Crystal record: TiV2Ni9 (R-3m)

The starting structure is that of ZrTi2Ni9 (R-3m), with Ti replaced by V, and Zr replaced by Ti.

Method
VASP relaxed the atoms and the lattice in PBE, with PBE PAW potentials (Ti_pv, V_pv, Ni_pv), a 520 eV cutoff, Gaussian smearing of 0.1 eV and 7×7×7 k-points along the computed cell's own vectors. The spins are collinear and spin–orbit coupling is left out, so no moment has an orbital part. An atom's moment is the part within a sphere round it, so the atoms' moments needn't add up to the cell's. In a test, a search of spin orders like the one below ended with antiparallel spins for three in four known antiferromagnets, and with parallel ones for seven in eight ferromagnets.

Computing times, on virtual CPUs of a shared Intel Xeon server
Method | k-points | Work | Runs | Total CPU time
PBE (VASP) | 7×7×7 | 1 cell of 12 atoms, relaxed | 6 | 11 h
A total includes any relaxation, mostly from another method's geometry, and further runs for band edges, spin states, other properties or references, whose cells and meshes can differ.

The PBE formation energy is against the pure elements, each relaxed by the same method, and has no fitted corrections. In a test on known compounds, such values lay typically 0.05 eV per atom from measured enthalpies, and over 0.18 in one case of ten. It doesn't show whether the crystal is stable against other compounds.

Results
Property | Method and value
Net spin moment of the 12-atom cell | PBE gives 0.52 μB
Formation energy | PBE gives −0.296 eV/atom
Volume | PBE gives 11.35 Å³ per atom

In PBE the state given has parallel spins, and no gap or one of under 0.1 eV. Its spins started with sizes of 2.5 μB on V and 1.5 μB on Ni. The crystal was first relaxed from a start with parallel spins, and two other patterns of signs were then tried at that geometry. The first state is the one given. The nearest other had no atom with a moment of 0.1 μB or more, with a net moment of 0.00 μB for this cell, and lay within 1 meV per atom of Ni or V of it, above or below. So small a difference leaves the true order open. The relaxation kept the symmetry of the atoms and their starting spins. Any distortions of under 0.02 Å were then averaged out.

Structure
The crystal is trigonal, R-3m (No. 166, hexagonal axes), with a = 5.027 Å, c = 18.671 Å. These and the sites are of the conventional cell, and the computed one has 12 atoms.

Element | Site | Position | Spin moment in PBE (μB)
Ti | 3a | 0, 0, 0 | 0.00
V | 6c | 0, 0, 0.2187 | 0.27
Ni | 9e | 0, 1/2, 0 | −0.02
Ni | 18h | 0.1693, 0.3385, 0.1109 | 0.00